Relaxed structures: AgCuNiAl

In AgCuNiAl, one Al atom in 8 was replaced by Ge, In or Pb. All runs used one cell of 32 atoms, in which the atoms and the lattice relaxed.

AgCuNiAl (F-43m), relaxed in LAK (VASP):
{"group": "F-43m", "cell": {"a": 6.059}, "sites": [["Ag", "4c", 0.25, 0.25, 0.25], ["Al", "4b", 0, 0, 0.5], ["Cu", "4a", 0, 0, 0], ["Ni", "4d", 0.25, 0.25, 0.75]]}

Ge substituting for Al in AgCuNiAl (F-43m), 1 in 8, relaxed in PBE (VASP):
{"group": "F-43m", "cell": {"a": 12.046}, "sites": [["Ag", "16e", 0.124, 0.124, 0.876], ["Ag", "16e", 0.1247, 0.1247, 0.3753], ["Al", "4c", 0.25, 0.25, 0.25], ["Al", "24f", 0, 0, 0.2513], ["Cu", "4a", 0, 0, 0], ["Cu", "4b", 0, 0, 0.5], ["Cu", "24g", 0.0029, 0.25, 0.25], ["Ge", "4d", 0.25, 0.25, 0.75], ["Ni", "16e", 0.1243, 0.1243, 0.1243], ["Ni", "16e", 0.1278, 0.1278, 0.6278]]}

In substituting for Al in AgCuNiAl (F-43m), 1 in 8, relaxed in PBE (VASP):
{"group": "F-43m", "cell": {"a": 12.1}, "sites": [["Ag", "16e", 0.1208, 0.1208, 0.8792], ["Ag", "16e", 0.1257, 0.1257, 0.3743], ["Al", "4c", 0.25, 0.25, 0.25], ["Al", "24f", 0, 0, 0.2514], ["Cu", "4a", 0, 0, 0], ["Cu", "4b", 0, 0, 0.5], ["Cu", "24g", 0.0007, 0.25, 0.75], ["In", "4d", 0.25, 0.25, 0.75], ["Ni", "16e", 0.1204, 0.1204, 0.6204], ["Ni", "16e", 0.1257, 0.1257, 0.1257]]}

Pb substituting for Al in AgCuNiAl (F-43m), 1 in 8, relaxed in PBE (VASP):
{"group": "F-43m", "cell": {"a": 12.145}, "sites": [["Ag", "16e", 0.1189, 0.1189, 0.8811], ["Ag", "16e", 0.1256, 0.1256, 0.3744], ["Al", "4c", 0.25, 0.25, 0.25], ["Al", "24f", 0, 0, 0.2524], ["Cu", "4a", 0, 0, 0], ["Cu", "4b", 0, 0, 0.5], ["Cu", "24g", 0.0013, 0.25, 0.25], ["Ni", "16e", 0.1196, 0.1196, 0.6196], ["Ni", "16e", 0.1257, 0.1257, 0.1257], ["Pb", "4d", 0.25, 0.25, 0.75]]}

Pb substituting for Al in AgCuNiAl (F-43m), 1 in 8, relaxed in LAK (VASP):
{"group": "F-43m", "cell": {"a": 12.25}, "sites": [["Ag", "16e", 0.1187, 0.1187, 0.8813], ["Ag", "16e", 0.1254, 0.1254, 0.3746], ["Al", "4c", 0.25, 0.25, 0.25], ["Al", "24f", 0, 0, 0.2525], ["Cu", "4a", 0, 0, 0], ["Cu", "4b", 0, 0, 0.5], ["Cu", "24g", 0.0032, 0.25, 0.25], ["Ni", "16e", 0.1192, 0.1192, 0.6192], ["Ni", "16e", 0.1257, 0.1257, 0.1257], ["Pb", "4d", 0.25, 0.25, 0.75]]}
